Monoclinic PtAlF6 from first principles

This crystal was derived from PtInF6 (C2/m) by replacing In by Al.

How was it computed?
The DFT code relaxed the cell in r2SCAN+rVV10, with the DFT code's soft PAW datasets, plane waves to 500 eV, Gaussian smearing of 0.1 eV. A copy was also relaxed with rVV10.

Computing times, on virtual CPUs of a shared AMD EPYC server
Method | k-points | One run
r2SCAN+rVV10 | 9×9×8 | 62 s on 1 CPU
rVV10 | 9×9×8 | 41 s on 1 CPU
r2SCAN | 9×9×8 | 38 s on 1 CPU
HSE06 | 7×7×7 | 48 s on 4 CPUs
One run is the wall time to compute the 8-atom cell from scratch, at fixed geometry with those k-points, plus any analysis of its bands, orbitals and charges, which differs between methods.

The density of states is a broadened average over interpolated bands, and can be 20% or more from the value at the Fermi level itself. A review of the runs doubts the density of states, as the average over energy may be far from the value at the Fermi level itself, and can even change the other way.

Where are the atoms?
The crystal is monoclinic, C2/m (No. 12), with a = 4.975 Å, b = 8.176 Å, c = 4.919 Å, β = 106.5°. Its sites are F 4i (0.275, 0, 0.715), 8j (0.270, 0.150, 0.260); Al 2d (0, 1/2, 1/2); Pt 2a (0, 0, 0).

What does the calculation predict?
Property | Method and value
Formation energy (eV/atom) | r2SCAN+rVV10 gives −2.435, rVV10 gives −2.316
Volume per atom (Å³) | r2SCAN+rVV10 gives 11.99, rVV10 gives 12.63
Bulk modulus (GPa) | rVV10 gives 48
Density of states at E_F (states/eV per atom) | r2SCAN+rVV10 gives 0.68, rVV10 gives 0.68
Shear modulus (GPa) | rVV10 gives 24
Highest phonon at Γ (cm⁻¹) | r2SCAN+rVV10 gives 669, rVV10 gives 633

It has no band gap in r2SCAN+rVV10, and the states at the Fermi level are mainly Pt d and F p. It has none in HSE06 either.

What is known of its stability?
At 0 K, r2SCAN+rVV10 finds no imaginary vibration at the zone centre.